Relaxed structures: VFeSb

In VFeSb, every V atom was replaced by Nb or Ta. Each began in the structure of VFeSb, and the atoms and the lattice relaxed within its symmetry.

VFeSb (F-43m), relaxed in PBE (GPAW):
{"group": "F-43m", "cell": {"a": 5.795}, "sites": [["Fe", "4c", 0.25, 0.25, 0.25], ["Sb", "4b", 0, 0, 0.5], ["V", "4a", 0, 0, 0]]}

VFeSb (F-43m), relaxed in LDA (Quantum ESPRESSO):
{"group": "F-43m", "cell": {"a": 5.673}, "sites": [["Fe", "4c", 0.25, 0.25, 0.25], ["Sb", "4b", 0, 0, 0.5], ["V", "4a", 0, 0, 0]]}

VFeSb (F-43m), relaxed in PBEsol (SIESTA):
{"group": "F-43m", "cell": {"a": 5.745}, "sites": [["Fe", "4c", 0.25, 0.25, 0.25], ["Sb", "4b", 0, 0, 0.5], ["V", "4a", 0, 0, 0]]}

NbFeSb (F-43m), relaxed in PBEsol (SIESTA):
{"group": "F-43m", "cell": {"a": 5.91}, "sites": [["Fe", "4c", 0.25, 0.25, 0.25], ["Nb", "4a", 0, 0, 0], ["Sb", "4b", 0, 0, 0.5]]}

TaFeSb (F-43m), relaxed in PBE (GPAW):
{"group": "F-43m", "cell": {"a": 5.954}, "sites": [["Fe", "4c", 0.25, 0.25, 0.25], ["Sb", "4b", 0, 0, 0.5], ["Ta", "4a", 0, 0, 0]]}

TaFeSb (F-43m), held on the lattice of VFeSb, spin-polarized, relaxed in PBE (GPAW):
{"group": "F-43m", "cell": {"a": 5.795}, "sites": [["Fe", "4c", 0.25, 0.25, 0.25], ["Sb", "4b", 0, 0, 0.5], ["Ta", "4a", 0, 0, 0]]}

TaFeSb (F-43m), held on the lattice of VFeSb, spin-polarized, relaxed in LDA (Quantum ESPRESSO):
{"group": "F-43m", "cell": {"a": 5.674}, "sites": [["Fe", "4c", 0.25, 0.25, 0.25], ["Sb", "4b", 0, 0, 0.5], ["Ta", "4a", 0, 0, 0]]}

TaFeSb (F-43m), held on the lattice of VFeSb, spin-polarized, relaxed in PBEsol (SIESTA):
{"group": "F-43m", "cell": {"a": 5.745}, "sites": [["Fe", "4c", 0.25, 0.25, 0.25], ["Sb", "4b", 0, 0, 0.5], ["Ta", "4a", 0, 0, 0]]}
